Crystal record: MnFe2Ni9 (Cmmm)

The starting structure is that of Ni3Fe (Pm-3m), with 1/3 of the Fe replaced by Mn in one ordered arrangement.

PBE: plane-wave DFT (our DFT code), gave the structure
MACE-MPA-0: machine-learned potential, relaxed for itself
r2SCAN: meta-GGA DFT (our DFT code), at the PBE geometry
LDA: plane-wave DFT (VASP), at the PBE geometry

Computing times, on virtual CPUs of a shared Intel Xeon (Granite Rapids) server
Method | k-points | One run
PBE (our DFT code) | 7×9×4 | 2 min on 6 CPUs
LDA (VASP) | 7×9×4 | not given
r2SCAN (our DFT code) | 7×9×4 | 2 min on 6 CPUs
MACE-MPA-0 | n/a | under 1 s on 1 CPU
One run is the wall time to compute the 12-atom cell from scratch, at fixed geometry with those k-points, plus any analysis of its bands, orbitals and charges, which differs between methods.

The density of states is a broadened average over interpolated bands, and can be 20% or more from the value at the Fermi level itself. The formation energy's elemental references include antiferromagnetic fcc Mn. The spins were started parallel, and another order may lie lower. The k-mesh alone can make changes of about 3% in the density of states, so its trend here is hardly resolved.

The crystal is orthorhombic (Cmmm). Its primitive cell in fractional coordinates:
a, b, c = 5.028, 3.552, 7.943 Å; α, β, γ = 90°, 108.45°, 90°
Mn 0.5 0 0
Fe 0.1661 0 0.3321
Fe 0.8339 0 0.6679
Ni 0.6683 0 0.3365
Ni 0.3321 0.5 0.1691
Ni 0.5 0.5 0.5
Ni 0 0 0
Ni 0.6679 0.5 0.8309
Ni 0.837 0.5 0.1691
Ni 0.3317 0 0.6635
Ni 0 0.5 0.5
Ni 0.163 0.5 0.8309

Property | Method and value
Formation energy (eV/atom) | PBE gives −0.105, MACE-MPA-0 gives −0.105
Spin moment per atom (μB) | PBE gives 1.23, r2SCAN gives 1.37, LDA gives 1.18
Volume per atom (Å³) | PBE gives 11.21, MACE-MPA-0 gives 11.25
Bulk modulus (GPa) | MACE-MPA-0 gives 204
Density of states within 0.4 eV of E_F (states/eV per atom) | PBE gives 0.80, r2SCAN gives 0.52, LDA gives 0.98

It has no band gap in PBE, and the states at the Fermi level are mainly Ni d.

At 0 K, MACE-MPA-0 finds no imaginary vibration in a supercell of 48 atoms.